Relaxed structures: Cu2Sb

The amount of Pb in Cu2Sb was varied, by putting it in place of one Sb atom in cells of 24 and 12 atoms. In each cell the atoms and the lattice relaxed.

Pb substituting for Sb in Cu2Sb (P4/nmm), 12.5% Pb, relaxed in r2SCAN:
{"group": "I4mm", "cell": {"a": 8.014, "c": 12.156}, "sites": [["Cu", "2a", 0, 0, 0.1204], ["Cu", "2a", 0, 0, 0.6285], ["Cu", "4b", 0, 0.5, 0.1148], ["Cu", "8c", 0.2471, 0.2471, 0.8811], ["Cu", "8d", 0, 0.2528, 0.2483], ["Cu", "8d", 0, 0.254, 0.7497], ["Pb", "2a", 0, 0, 0.4083], ["Sb", "2a", 0, 0, 0.8988], ["Sb", "4b", 0, 0.5, 0.3983], ["Sb", "8c", 0.2495, 0.2495, 0.6004]]}

Pb substituting for Sb in Cu2Sb (P4/nmm), 12.5% Pb, relaxed in PBEsol:
{"group": "I4mm", "cell": {"a": 7.924, "c": 12.143}, "sites": [["Cu", "2a", 0, 0, 0.121], ["Cu", "2a", 0, 0, 0.6281], ["Cu", "4b", 0, 0.5, 0.1156], ["Cu", "8c", 0.2472, 0.2472, 0.8805], ["Cu", "8d", 0, 0.2528, 0.2484], ["Cu", "8d", 0, 0.2537, 0.7497], ["Pb", "2a", 0, 0, 0.4096], ["Sb", "2a", 0, 0, 0.9018], ["Sb", "4b", 0, 0.5, 0.4006], ["Sb", "8c", 0.2496, 0.2496, 0.5981]]}

Pb substituting for Sb in Cu2Sb (P4/nmm), 25% Pb, relaxed in r2SCAN:
12
Lattice="-5.6535 0 0 0 0 5.6535 -2.8267 6.1454 -2.8267" pbc="T T T"
Sb -7.067 4.349 -1.413
Cu -4.24 4.558 -1.413
Cu -4.24 1.52 1.413
Sb -1.413 1.849 1.413
Pb -4.24 4.172 1.413
Cu -7.067 4.558 1.413
Cu -2.811 0.022 2.842
Cu -0.016 0.022 2.842
Cu -1.413 1.638 4.24
Sb -4.24 1.849 4.24
Cu -2.811 0.022 5.638
Cu -0.016 0.022 5.638

Pb substituting for Sb in Cu2Sb (P4/nmm), 25% Pb, relaxed in PBEsol:
12
Lattice="-5.5775 0 0 0 0 5.5775 -2.7887 6.166 -2.7887" pbc="T T T"
Sb -6.972 4.321 -1.394
Cu -4.183 4.578 -1.394
Cu -4.183 1.532 1.394
Sb -1.394 1.885 1.394
Pb -4.183 4.17 1.394
Cu -6.972 4.578 1.394
Cu -2.777 0.02 2.801
Cu -0.012 0.02 2.801
Cu -1.394 1.636 4.183
Sb -4.183 1.885 4.183
Cu -2.777 0.02 5.566
Cu -0.012 0.02 5.566

Pb substituting for Sb in Cu2Sb (P4/nmm), 25% Pb, relaxed in r2SCAN+SOC:
12
Lattice="-5.6508 0 0 0 0 5.6508 -2.8254 6.1437 -2.8254" pbc="T T T"
Sb -7.063 4.337 -1.413
Cu -4.238 4.55 -1.413
Cu -5.659 0.021 -0.009
Cu -2.817 0.021 -0.009
Cu -4.238 1.541 1.413
Sb -1.413 1.845 1.413
Pb -4.238 4.191 1.413
Cu -7.063 4.55 1.413
Cu -5.659 0.021 2.834
Cu -2.817 0.021 2.834
Cu -1.413 1.631 4.238
Sb -4.238 1.845 4.238
